ZrTiN (C2/m)

The starting structure is a calculated one from the Alexandria database (agm005652597).

Method
We optimised the atoms and lattice with plane-wave r2SCAN in our DFT code, keeping the symmetry. We then ran the hybrid HSE06 (our DFT code) on the result. For comparison we relaxed it with PBEsol (our DFT code) and the machine-learned potential PET-OMat-S.

Computing times, on virtual CPUs of a shared AMD EPYC server
Method | k-points | One run
r2SCAN (our DFT code) | 12×8×12 | 1.7 min on 1 CPU
r2SCAN (VASP) | 12×8×12 | not given
PBEsol (our DFT code) | 12×8×12 | 61 s on 1 CPU
r2SCAN+SOC (our DFT code) | 12×8×12 | 3.9 min on 6 CPUs
r2SCAN-L (VASP) | 12×8×12 | not given
HSE06 (our DFT code) | 11×8×11 | 92 s on 8 CPUs
HSE12s (our DFT code) | 11×8×11 | 62 s on 8 CPUs
PET-OMat-S | n/a | under 1 s on 1 CPU
PBEsol+DMFT (w2dynamics) | 12×8×12 | not given
One run is the wall time to compute the 6-atom cell from scratch, at fixed geometry with those k-points, plus any analysis of its bands, orbitals and charges, which differs between methods. DMFT's k-points and times are for primitive cells, which can have fewer atoms, and one run covers its bands and all the iterations of its loop.

HSE06 tends to make a metal's bands too wide and its moments too large, so a GGA is often nearer to measurement. The density of states is a broadened average over interpolated bands, and can be 20% or more from the value at the Fermi level itself.

Structure
data_ZrTiN
_symmetry_space_group_name_H-M 'C2/m'
_symmetry_Int_Tables_number 12
_cell_length_a 11.339
_cell_length_b 3.148
_cell_length_c 5.417
_cell_angle_alpha 90
_cell_angle_beta 116.67
_cell_angle_gamma 90
loop_
_atom_site_label
_atom_site_fract_x
_atom_site_fract_y
_atom_site_fract_z
N1 0.7516 0 0.2376
Ti1 0.36 0 0.1885
Zr1 0.1202 0 0.3013

Properties
Property | r2SCAN | HSE06 | PBEsol | PET-OMat-S
Formation energy (eV/atom) | −1.368 | n/a | −1.353 | −1.265
Volume per atom (Å³) | 14.40 | n/a | 14.03 | 14.47
Bulk modulus (GPa) | n/a | n/a | 169 | 147
Density of states at E_F (states/eV per atom) | 0.76 | 0.52 | 0.76 | n/a
Shear modulus (GPa) | n/a | n/a | 71 | 75
Debye temperature from elasticity (K) | n/a | n/a | 473 | 487
Highest phonon at Γ (cm⁻¹) | n/a | n/a | 589 | 548

It has no band gap in r2SCAN, and the states at the Fermi level are mainly Ti d and Zr d. It has none in HSE06 or HSE12s either. Dynamical mean-field theory (PBEsol+DMFT in w2dynamics; U = 4.6 eV and J = 0.57 eV on Ti d; a static U of 6 eV on N p) describes the paramagnet at 600 K. Such results depend on U and J, and some true Mott insulators stay metals. The paramagnet is a Fermi liquid. It has a mass enhancement of 1.1 and no large unscreened d moment.

Stability
At 0 K, PBEsol finds no imaginary vibration at the zone centre.